TaCoAg (Cmcm)

TaCoAg was built from ZrCoAg (Cmcm) by replacing Zr by Ta.

The geometry is from r2SCAN (VASP, 450 eV cutoff) under symmetry constraints. Single-point runs followed with RPA@r2SCAN (VASP). Values from PBEsol (VASP) follow a separate relaxation.

Computing times, on virtual CPUs of a shared Intel Xeon server
Method | k-points | One run
r2SCAN (VASP) | 10×10×10 | not given
r2SCAN (GPAW) | 10×10×10 | 11 min on 8 CPUs
PBEsol (VASP) | 10×10×10 | not given
OFR2 (VASP) | 10×10×10 | not given
RPA@r2SCAN (VASP) | n/a | not given
One run is the wall time to compute the 6-atom cell from scratch, at fixed geometry with those k-points, plus any analysis of its bands, orbitals and charges, which differs between methods. The RPA's time for a cell covers about twenty starts of its program, on the primitive cell and several k-meshes, which count as one run.

The cell's proportions changed by 30% as it relaxed. The properties listed below are for a state with no moment on Co. The RPA's numerical error is about 5 meV per atom in a crystal with a clear gap and 15 in one without, or at times three times that, so it doesn't resolve smaller differences. Its formation energies count from magnetic elements whose own energies can be 0.1 to 0.2 eV per atom off. The density of states is a broadened average over interpolated bands, and can be 20% or more from the value at the Fermi level itself.

Method | Formation energy (eV/atom) | Volume per atom (Å³) | Density of states at E_F (states/eV per atom)
r2SCAN | 0.095 | 15.31 | 0.59
PBEsol | −0.009 | 14.92 | 0.64
RPA@r2SCAN | 0.103 | n/a | n/a

It has no band gap in r2SCAN, and the states at the Fermi level are mainly Co d and Ta d.

At 0 K, the machine-learned potential MACE-MPA-0 finds it unstable, with imaginary vibration in a supercell of 48 atoms (down to 32i cm⁻¹). In r2SCAN it is unstable against its elements.

data_TaCoAg
_symmetry_space_group_name_H-M 'Cmcm'
_symmetry_Int_Tables_number 63
_cell_length_a 2.955
_cell_length_b 15.946
_cell_length_c 3.9
_cell_angle_alpha 90
_cell_angle_beta 90
_cell_angle_gamma 90
loop_
_atom_site_label
_atom_site_fract_x
_atom_site_fract_y
_atom_site_fract_z
Co1 0 0.5476 0.25
Ta1 0 0.0858 0.75
Ag1 0 0.7075 0.25